Relaxed structures: CaGa2Al2

In CaGa2Al2, every Ga atom was replaced by Si, Zn or Ge. Each began in the structure of CaGa2Al2, and the atoms and the lattice relaxed within its symmetry.

CaGa2Al2 (P4/nmm), relaxed in PBEsol (our DFT code):
{"group": "P4/nmm", "origin": 2, "cell": {"a": 4.284, "c": 10.787}, "sites": [["Al", "2b", 0.25, 0.75, 0.5], ["Al", "2c", 0.25, 0.25, 0.1341], ["Ca", "2c", 0.25, 0.25, 0.7534], ["Ga", "2a", 0.25, 0.75, 0], ["Ga", "2c", 0.25, 0.25, 0.3629]]}

CaGa2Al2 (P4/nmm), relaxed in LDA (GPAW):
{"group": "P4/nmm", "origin": 2, "cell": {"a": 4.251, "c": 10.741}, "sites": [["Al", "2b", 0.25, 0.75, 0.5], ["Al", "2c", 0.25, 0.25, 0.1342], ["Ca", "2c", 0.25, 0.25, 0.7536], ["Ga", "2a", 0.25, 0.75, 0], ["Ga", "2c", 0.25, 0.25, 0.3624]]}

CaGa2Al2 (P4/nmm), relaxed in BEEF-vdW (VASP):
{"group": "P4/nmm", "origin": 2, "cell": {"a": 4.357, "c": 10.944}, "sites": [["Al", "2b", 0.25, 0.75, 0.5], ["Al", "2c", 0.25, 0.25, 0.1337], ["Ca", "2c", 0.25, 0.25, 0.7521], ["Ga", "2a", 0.25, 0.75, 0], ["Ga", "2c", 0.25, 0.25, 0.363]]}

CaGa2Al2 (P4/nmm), relaxed in r2SCAN+SOC (our DFT code):
{"group": "P4/nmm", "origin": 2, "cell": {"a": 4.309, "c": 10.803}, "sites": [["Al", "2b", 0.25, 0.75, 0.5], ["Al", "2c", 0.25, 0.25, 0.1335], ["Ca", "2c", 0.25, 0.25, 0.754], ["Ga", "2a", 0.25, 0.75, 0], ["Ga", "2c", 0.25, 0.25, 0.3632]]}

CaGa2Al2 (P4/nmm), relaxed in HSE06 (our DFT code):
{"group": "P4/nmm", "origin": 2, "cell": {"a": 4.328, "c": 10.881}, "sites": [["Al", "2b", 0.25, 0.75, 0.5], ["Al", "2c", 0.25, 0.25, 0.1341], ["Ca", "2c", 0.25, 0.25, 0.7535], ["Ga", "2a", 0.25, 0.75, 0], ["Ga", "2c", 0.25, 0.25, 0.3632]]}

CaSi2Al2 (P4/nmm), relaxed in PBEsol (our DFT code):
{"group": "P4/nmm", "origin": 2, "cell": {"a": 4.48, "c": 9.759}, "sites": [["Al", "2b", 0.25, 0.75, 0.5], ["Al", "2c", 0.25, 0.25, 0.1197], ["Ca", "2c", 0.25, 0.25, 0.763], ["Si", "2a", 0.25, 0.75, 0], ["Si", "2c", 0.25, 0.25, 0.3725]]}

CaSi2Al2 (P4/nmm), relaxed in BEEF-vdW (VASP):
{"group": "P4/nmm", "origin": 2, "cell": {"a": 4.537, "c": 9.745}, "sites": [["Al", "2b", 0.25, 0.75, 0.5], ["Al", "2c", 0.25, 0.25, 0.1173], ["Ca", "2c", 0.25, 0.25, 0.7646], ["Si", "2a", 0.25, 0.75, 0], ["Si", "2c", 0.25, 0.25, 0.3728]]}

CaSi2Al2 (P4/nmm), relaxed in r2SCAN+SOC (our DFT code):
{"group": "P4/nmm", "origin": 2, "cell": {"a": 4.522, "c": 9.727}, "sites": [["Al", "2b", 0.25, 0.75, 0.5], ["Al", "2c", 0.25, 0.25, 0.1171], ["Ca", "2c", 0.25, 0.25, 0.7654], ["Si", "2a", 0.25, 0.75, 0], ["Si", "2c", 0.25, 0.25, 0.3729]]}

CaSi2Al2 (P4/nmm), relaxed in HSE06 (our DFT code):
{"group": "P4/nmm", "origin": 2, "cell": {"a": 4.528, "c": 9.745}, "sites": [["Al", "2b", 0.25, 0.75, 0.5], ["Al", "2c", 0.25, 0.25, 0.1176], ["Ca", "2c", 0.25, 0.25, 0.7654], ["Si", "2a", 0.25, 0.75, 0], ["Si", "2c", 0.25, 0.25, 0.3726]]}

CaZn2Al2 (P4/nmm), relaxed in BEEF-vdW (VASP):
{"group": "P4/nmm", "origin": 2, "cell": {"a": 4.202, "c": 11.288}, "sites": [["Al", "2b", 0.25, 0.75, 0.5], ["Al", "2c", 0.25, 0.25, 0.1357], ["Ca", "2c", 0.25, 0.25, 0.751], ["Zn", "2a", 0.25, 0.75, 0], ["Zn", "2c", 0.25, 0.25, 0.3591]]}

CaZn2Al2 (P4/nmm), relaxed in r2SCAN+SOC (our DFT code):
{"group": "P4/nmm", "origin": 2, "cell": {"a": 4.159, "c": 11.106}, "sites": [["Al", "2b", 0.25, 0.75, 0.5], ["Al", "2c", 0.25, 0.25, 0.1349], ["Ca", "2c", 0.25, 0.25, 0.7513], ["Zn", "2a", 0.25, 0.75, 0], ["Zn", "2c", 0.25, 0.25, 0.3599]]}

CaGe2Al2 (P4/nmm), relaxed in r2SCAN (our DFT code):
{"group": "P4/nmm", "origin": 2, "cell": {"a": 4.664, "c": 9.658}, "sites": [["Al", "2b", 0.25, 0.75, 0.5], ["Al", "2c", 0.25, 0.25, 0.1144], ["Ca", "2c", 0.25, 0.25, 0.7666], ["Ge", "2a", 0.25, 0.75, 0], ["Ge", "2c", 0.25, 0.25, 0.3739]]}

CaGe2Al2 (P4/nmm), relaxed in PBEsol (our DFT code):
{"group": "P4/nmm", "origin": 2, "cell": {"a": 4.634, "c": 9.676}, "sites": [["Al", "2b", 0.25, 0.75, 0.5], ["Al", "2c", 0.25, 0.25, 0.1154], ["Ca", "2c", 0.25, 0.25, 0.7654], ["Ge", "2a", 0.25, 0.75, 0], ["Ge", "2c", 0.25, 0.25, 0.3733]]}

CaGe2Al2 (P4/nmm), relaxed in BEEF-vdW (VASP):
{"group": "P4/nmm", "origin": 2, "cell": {"a": 4.706, "c": 9.769}, "sites": [["Al", "2b", 0.25, 0.75, 0.5], ["Al", "2c", 0.25, 0.25, 0.1147], ["Ca", "2c", 0.25, 0.25, 0.764], ["Ge", "2a", 0.25, 0.75, 0], ["Ge", "2c", 0.25, 0.25, 0.3733]]}

CaGe2Al2 (P4/nmm), relaxed in r2SCAN+SOC (our DFT code):
{"group": "P4/nmm", "origin": 2, "cell": {"a": 4.662, "c": 9.663}, "sites": [["Al", "2b", 0.25, 0.75, 0.5], ["Al", "2c", 0.25, 0.25, 0.1143], ["Ca", "2c", 0.25, 0.25, 0.7667], ["Ge", "2a", 0.25, 0.75, 0], ["Ge", "2c", 0.25, 0.25, 0.3738]]}

CaGe2Al2 (P4/nmm), relaxed in HSE06 (our DFT code):
{"group": "P4/nmm", "origin": 2, "cell": {"a": 4.675, "c": 9.7}, "sites": [["Al", "2b", 0.25, 0.75, 0.5], ["Al", "2c", 0.25, 0.25, 0.1149], ["Ca", "2c", 0.25, 0.25, 0.7663], ["Ge", "2a", 0.25, 0.75, 0], ["Ge", "2c", 0.25, 0.25, 0.3735]]}

CaSi2Al2 (P4/nmm), held on the lattice of CaGa2Al2, relaxed in r2SCAN (our DFT code):
{"group": "P4/nmm", "origin": 2, "cell": {"a": 4.309, "c": 10.804}, "sites": [["Al", "2b", 0.25, 0.75, 0.5], ["Al", "2c", 0.25, 0.25, 0.1232], ["Ca", "2c", 0.25, 0.25, 0.7609], ["Si", "2a", 0.25, 0.75, 0], ["Si", "2c", 0.25, 0.25, 0.3674]]}

CaSi2Al2 (P4/nmm), held on the lattice of CaGa2Al2, relaxed in PBEsol (our DFT code):
{"group": "P4/nmm", "origin": 2, "cell": {"a": 4.284, "c": 10.788}, "sites": [["Al", "2b", 0.25, 0.75, 0.5], ["Al", "2c", 0.25, 0.25, 0.1275], ["Ca", "2c", 0.25, 0.25, 0.7579], ["Si", "2a", 0.25, 0.75, 0], ["Si", "2c", 0.25, 0.25, 0.366]]}

CaSi2Al2 (P4/nmm), held on the lattice of CaGa2Al2, relaxed in BEEF-vdW (VASP):
{"group": "P4/nmm", "origin": 2, "cell": {"a": 4.358, "c": 10.943}, "sites": [["Al", "2b", 0.25, 0.75, 0.5], ["Al", "2c", 0.25, 0.25, 0.1231], ["Ca", "2c", 0.25, 0.25, 0.7605], ["Si", "2a", 0.25, 0.75, 0], ["Si", "2c", 0.25, 0.25, 0.3672]]}

CaSi2Al2 (P4/nmm), held on the lattice of CaGa2Al2, relaxed in r2SCAN+SOC (our DFT code):
{"group": "P4/nmm", "origin": 2, "cell": {"a": 4.309, "c": 10.802}, "sites": [["Al", "2b", 0.25, 0.75, 0.5], ["Al", "2c", 0.25, 0.25, 0.1233], ["Ca", "2c", 0.25, 0.25, 0.7609], ["Si", "2a", 0.25, 0.75, 0], ["Si", "2c", 0.25, 0.25, 0.3673]]}

CaSi2Al2 (P4/nmm), held on the lattice of CaGa2Al2, relaxed in HSE06 (our DFT code):
{"group": "P4/nmm", "origin": 2, "cell": {"a": 4.328, "c": 10.88}, "sites": [["Al", "2b", 0.25, 0.75, 0.5], ["Al", "2c", 0.25, 0.25, 0.123], ["Ca", "2c", 0.25, 0.25, 0.7611], ["Si", "2a", 0.25, 0.75, 0], ["Si", "2c", 0.25, 0.25, 0.3678]]}
